Relaxed structures: Ga3Al2B3P8

In Ga3Al2B3P8, one Ga atom in 6 (site 2 of 2) was replaced by Si, Ge or Sn. All runs used one cell of 32 atoms, in which the atoms and the lattice relaxed.

Ga3Al2B3P8 (P222), relaxed in SG4 (VASP):
{"group": "P222", "cell": {"a": 5.021, "b": 5.062, "c": 10.396}, "sites": [["Al", "2q", 0, 0, 0.2444], ["B", "1b", 0.5, 0, 0], ["B", "1c", 0, 0.5, 0], ["B", "1g", 0, 0.5, 0.5], ["Ga", "1f", 0.5, 0, 0.5], ["Ga", "2t", 0.5, 0.5, 0.2434], ["P", "4u", 0.2215, 0.2784, 0.6159], ["P", "4u", 0.2539, 0.245, 0.1015]]}

Ga3Al2B3P8 (P222), relaxed in HSE03 (our DFT code):
{"group": "P222", "cell": {"a": 5.066, "b": 5.092, "c": 10.453}, "sites": [["Al", "2r", 0.5, 0, 0.2445], ["B", "1a", 0, 0, 0], ["B", "1e", 0.5, 0.5, 0], ["B", "1h", 0.5, 0.5, 0.5], ["Ga", "1d", 0, 0, 0.5], ["Ga", "2s", 0, 0.5, 0.2438], ["P", "4u", 0.2461, 0.2446, 0.8974], ["P", "4u", 0.2783, 0.2773, 0.3838]]}

Ga3Al2B3P8 (P222), relaxed in HSE06 (our DFT code):
{"group": "P222", "cell": {"a": 5.062, "b": 5.088, "c": 10.447}, "sites": [["Al", "2q", 0, 0, 0.2445], ["B", "1b", 0.5, 0, 0], ["B", "1c", 0, 0.5, 0], ["B", "1g", 0, 0.5, 0.5], ["Ga", "1f", 0.5, 0, 0.5], ["Ga", "2t", 0.5, 0.5, 0.2438], ["P", "4u", 0.2218, 0.2773, 0.6162], ["P", "4u", 0.2539, 0.2447, 0.1026]]}

Si substituting for Ga (site 2 of 2) in Ga3Al2B3P8 (P222), 1 in 6, relaxed in r2SCAN (our DFT code):
{"group": "F222", "cell": {"a": 10.167, "b": 10.213, "c": 20.631}, "sites": [["Al", "16k", 0.2474, 0.0006, 0.6279], ["B", "4c", 0.25, 0.25, 0.25], ["B", "4d", 0.25, 0.25, 0.75], ["B", "8g", 0, 0, 0.2481], ["B", "8h", 0.25, 0.25, 0.5024], ["Ga", "4a", 0, 0, 0], ["Ga", "16k", 0.0006, 0.2474, 0.6283], ["P", "16k", 0.1221, 0.1213, 0.6998], ["P", "16k", 0.1249, 0.1241, 0.1974], ["P", "16k", 0.1364, 0.1359, 0.4445], ["P", "16k", 0.1381, 0.138, 0.9408], ["Si", "4b", 0, 0, 0.5]]}

Si substituting for Ga (site 2 of 2) in Ga3Al2B3P8 (P222), 1 in 6, relaxed in PBEsol (our DFT code):
{"group": "F222", "cell": {"a": 10.114, "b": 10.172, "c": 20.588}, "sites": [["Al", "16k", 0.2471, 0.0007, 0.6281], ["B", "4c", 0.25, 0.25, 0.25], ["B", "4d", 0.25, 0.25, 0.75], ["B", "8g", 0, 0, 0.2478], ["B", "8h", 0.25, 0.25, 0.5024], ["Ga", "4a", 0, 0, 0], ["Ga", "16k", 0.0006, 0.2471, 0.6286], ["P", "16k", 0.1222, 0.1213, 0.7007], ["P", "16k", 0.125, 0.1242, 0.1979], ["P", "16k", 0.1371, 0.1367, 0.4446], ["P", "16k", 0.1385, 0.1386, 0.9409], ["Si", "4b", 0, 0, 0.5]]}

Si substituting for Ga (site 2 of 2) in Ga3Al2B3P8 (P222), 1 in 6, relaxed in HSE06 (our DFT code):
{"group": "F222", "cell": {"a": 10.14, "b": 10.182, "c": 20.677}, "sites": [["Al", "16k", 0.2472, 0.0006, 0.6279], ["B", "4c", 0.25, 0.25, 0.25], ["B", "4d", 0.25, 0.25, 0.75], ["B", "8g", 0, 0, 0.248], ["B", "8h", 0.25, 0.25, 0.5024], ["Ga", "4a", 0, 0, 0], ["Ga", "16k", 0.0006, 0.2473, 0.6283], ["P", "16k", 0.1223, 0.1212, 0.7001], ["P", "16k", 0.125, 0.1241, 0.1976], ["P", "16k", 0.1369, 0.1361, 0.4447], ["P", "16k", 0.1387, 0.1383, 0.9409], ["Si", "4b", 0, 0, 0.5]]}

Ge substituting for Ga (site 2 of 2) in Ga3Al2B3P8 (P222), 1 in 6, spin-polarized, relaxed in r2SCAN (our DFT code):
{"group": "F222", "cell": {"a": 10.195, "b": 10.237, "c": 20.686}, "sites": [["Al", "16k", 0.2498, 0.0006, 0.6283], ["B", "4c", 0.25, 0.25, 0.25], ["B", "4d", 0.25, 0.25, 0.75], ["B", "8g", 0, 0, 0.2494], ["B", "8h", 0.25, 0.25, 0.5016], ["Ga", "4a", 0, 0, 0], ["Ga", "16k", 0.0008, 0.2496, 0.6287], ["Ge", "4b", 0, 0, 0.5], ["P", "16k", 0.1226, 0.1217, 0.6991], ["P", "16k", 0.1235, 0.123, 0.1983], ["P", "16k", 0.1383, 0.1381, 0.9413], ["P", "16k", 0.1406, 0.1402, 0.4419]]}

Ge substituting for Ga (site 2 of 2) in Ga3Al2B3P8 (P222), 1 in 6, spin-polarized, relaxed in PBEsol (our DFT code):
{"group": "F222", "cell": {"a": 10.14, "b": 10.195, "c": 20.648}, "sites": [["Al", "16k", 0.2498, 0.0008, 0.6285], ["B", "4c", 0.25, 0.25, 0.25], ["B", "4d", 0.25, 0.25, 0.75], ["B", "8g", 0, 0, 0.2493], ["B", "8h", 0.25, 0.25, 0.5016], ["Ga", "4a", 0, 0, 0], ["Ga", "16k", 0.0009, 0.2496, 0.629], ["Ge", "4b", 0, 0, 0.5], ["P", "16k", 0.1227, 0.1218, 0.6999], ["P", "16k", 0.1236, 0.1231, 0.199], ["P", "16k", 0.1388, 0.1387, 0.9414], ["P", "16k", 0.1413, 0.1409, 0.4419]]}

Sn substituting for Ga (site 2 of 2) in Ga3Al2B3P8 (P222), 1 in 6, relaxed in r2SCAN (our DFT code):
{"group": "F222", "cell": {"a": 10.264, "b": 10.313, "c": 20.712}, "sites": [["Al", "16k", 0.2471, 0.0016, 0.8705], ["B", "4c", 0.25, 0.25, 0.25], ["B", "4d", 0.25, 0.25, 0.75], ["B", "8g", 0, 0, 0.2511], ["B", "8h", 0.25, 0.25, 0.5005], ["Ga", "4a", 0, 0, 0], ["Ga", "16k", 0.002, 0.2467, 0.8699], ["P", "16k", 0.122, 0.121, 0.1999], ["P", "16k", 0.1231, 0.1222, 0.6986], ["P", "16k", 0.1386, 0.1382, 0.942], ["P", "16k", 0.146, 0.1461, 0.4375], ["Sn", "4b", 0, 0, 0.5]]}

Sn substituting for Ga (site 2 of 2) in Ga3Al2B3P8 (P222), 1 in 6, relaxed in PBEsol (our DFT code):
{"group": "F222", "cell": {"a": 10.207, "b": 10.27, "c": 20.665}, "sites": [["Al", "16k", 0.247, 0.0018, 0.8704], ["B", "4c", 0.25, 0.25, 0.25], ["B", "4d", 0.25, 0.25, 0.75], ["B", "8g", 0, 0, 0.2511], ["B", "8h", 0.25, 0.25, 0.5006], ["Ga", "4a", 0, 0, 0], ["Ga", "16k", 0.0022, 0.2465, 0.8697], ["P", "16k", 0.1222, 0.1211, 0.2006], ["P", "16k", 0.1232, 0.1225, 0.6993], ["P", "16k", 0.1391, 0.1387, 0.9422], ["P", "16k", 0.1468, 0.1471, 0.4374], ["Sn", "4b", 0, 0, 0.5]]}

Sn substituting for Ga (site 2 of 2) in Ga3Al2B3P8 (P222), 1 in 6, relaxed in SG4 (VASP):
{"group": "F222", "cell": {"a": 10.166, "b": 10.235, "c": 20.611}, "sites": [["Al", "16k", 0.2469, 0.0019, 0.8703], ["B", "4c", 0.25, 0.25, 0.25], ["B", "4d", 0.25, 0.25, 0.75], ["B", "8g", 0, 0, 0.2512], ["B", "8h", 0.25, 0.25, 0.5006], ["Ga", "4a", 0, 0, 0], ["Ga", "16k", 0.0024, 0.2463, 0.8696], ["P", "16k", 0.1222, 0.1211, 0.2009], ["P", "16k", 0.1233, 0.1225, 0.6996], ["P", "16k", 0.1393, 0.139, 0.9423], ["P", "16k", 0.147, 0.1473, 0.4373], ["Sn", "4b", 0, 0, 0.5]]}

Sn substituting for Ga (site 2 of 2) in Ga3Al2B3P8 (P222), 1 in 6, relaxed in HSE06 (our DFT code):
{"group": "F222", "cell": {"a": 10.23, "b": 10.272, "c": 20.78}, "sites": [["Al", "16k", 0.2471, 0.0017, 0.8705], ["B", "4c", 0.25, 0.25, 0.25], ["B", "4d", 0.25, 0.25, 0.75], ["B", "8g", 0, 0, 0.251], ["B", "8h", 0.25, 0.25, 0.5006], ["Ga", "4a", 0, 0, 0], ["Ga", "16k", 0.0022, 0.2468, 0.8698], ["P", "16k", 0.1223, 0.1211, 0.2001], ["P", "16k", 0.1232, 0.1221, 0.699], ["P", "16k", 0.1391, 0.1384, 0.942], ["P", "16k", 0.1461, 0.1459, 0.4378], ["Sn", "4b", 0, 0, 0.5]]}
